Relaxed structures: Sc5GaN6

In Sc5GaN6, every N atom was replaced by P or As. Each began in the structure of Sc5GaN6, and the atoms and the lattice relaxed within its symmetry.

Sc5GaN6 (P4/mmm), relaxed in TPSS (VASP):
{"group": "P4/mmm", "cell": {"a": 3.173, "c": 13.39}, "sites": [["Ga", "1a", 0, 0, 0], ["N", "1b", 0, 0, 0.5], ["N", "1c", 0.5, 0.5, 0], ["N", "2g", 0, 0, 0.1619], ["N", "2h", 0.5, 0.5, 0.3314], ["Sc", "1d", 0.5, 0.5, 0.5], ["Sc", "2g", 0, 0, 0.3312], ["Sc", "2h", 0.5, 0.5, 0.1612]]}

Sc5GaP6 (P4/mmm), unstable to distortion according to a learned potential, relaxed in PBEsol (VASP):
{"group": "P4/mmm", "cell": {"a": 3.685, "c": 15.95}, "sites": [["Ga", "1a", 0, 0, 0], ["P", "1b", 0, 0, 0.5], ["P", "1c", 0.5, 0.5, 0], ["P", "2g", 0, 0, 0.1678], ["P", "2h", 0.5, 0.5, 0.335], ["Sc", "1d", 0.5, 0.5, 0.5], ["Sc", "2g", 0, 0, 0.3346], ["Sc", "2h", 0.5, 0.5, 0.1699]]}

Sc5GaAs6 (P4/mmm), relaxed in PBEsol (VASP):
{"group": "P4/mmm", "cell": {"a": 3.803, "c": 16.521}, "sites": [["As", "1b", 0, 0, 0.5], ["As", "1c", 0.5, 0.5, 0], ["As", "2g", 0, 0, 0.1698], ["As", "2h", 0.5, 0.5, 0.3357], ["Ga", "1a", 0, 0, 0], ["Sc", "1d", 0.5, 0.5, 0.5], ["Sc", "2g", 0, 0, 0.3352], ["Sc", "2h", 0.5, 0.5, 0.1705]]}

Sc5GaAs6 (P4/mmm), relaxed in TPSS (VASP):
{"group": "P4/mmm", "cell": {"a": 3.842, "c": 16.72}, "sites": [["As", "1b", 0, 0, 0.5], ["As", "1c", 0.5, 0.5, 0], ["As", "2g", 0, 0, 0.1708], ["As", "2h", 0.5, 0.5, 0.3358], ["Ga", "1a", 0, 0, 0], ["Sc", "1d", 0.5, 0.5, 0.5], ["Sc", "2g", 0, 0, 0.3353], ["Sc", "2h", 0.5, 0.5, 0.1702]]}
